Computed properties of Fe4C (Pm-3m)

This crystal was derived from Co4C (Pm-3m; itself made from Mn4N by substitution) by replacing Co by Ir, then replacing Ir by Fe.

The geometry is from PBE (420 eV cutoff) under symmetry constraints. Values from the machine-learned potential PET-OMat-S and r2SCAN follow a separate relaxation.

Computing times, on virtual CPUs of a shared Intel Xeon (Granite Rapids) server
Method | k-points | One run
PBE | 9×9×9 | 45 s on 1 CPU
r2SCAN | 9×9×9 | 94 s on 1 CPU
PET-OMat-S | n/a | under 1 s on 1 CPU
One run is the wall time to compute the 5-atom cell from scratch, at fixed geometry with those k-points, plus any analysis of its bands, orbitals and charges, which differs between methods.

The density of states is a broadened average over interpolated bands, and can be 20% or more from the value at the Fermi level itself. The formation energy's elemental references include diamond-cubic C. Bulk Fe4C was computed with parallel spins. At its relaxed geometry under PBE, the lower of two antiparallel starts ends about 35 meV per magnetic atom higher, and no other order was tried.

{"space_group": "Pm-3m (No. 221)", "abc_angstrom": [3.76, 3.76, 3.76], "angles": [90, 90, 90], "sites": [["C", "1b", 0.5, 0.5, 0.5], ["Fe", "1a", 0, 0, 0], ["Fe", "3c", 0, 0.5, 0.5]]}

Formation energy (eV/atom): PBE gives 0.086, PET-OMat-S gives 0.099
Spin moment per atom (μB): PBE gives 1.61, r2SCAN gives 2.13
Volume per atom (Å³): PBE gives 10.63, PET-OMat-S gives 10.64
Bulk modulus (GPa): PET-OMat-S gives 200
Density of states at E_F (states/eV per atom): PBE gives 1.20, r2SCAN gives 0.70
Highest phonon at Γ (cm⁻¹): PBE gives 662, PET-OMat-S gives 656

It has no band gap in PBE, and the states at the Fermi level are mainly Fe d.

At 0 K, PBE finds no imaginary vibration at the zone centre, though PET-OMat-S finds a vibration that is very soft or unstable. In PBE it is unstable against its elements.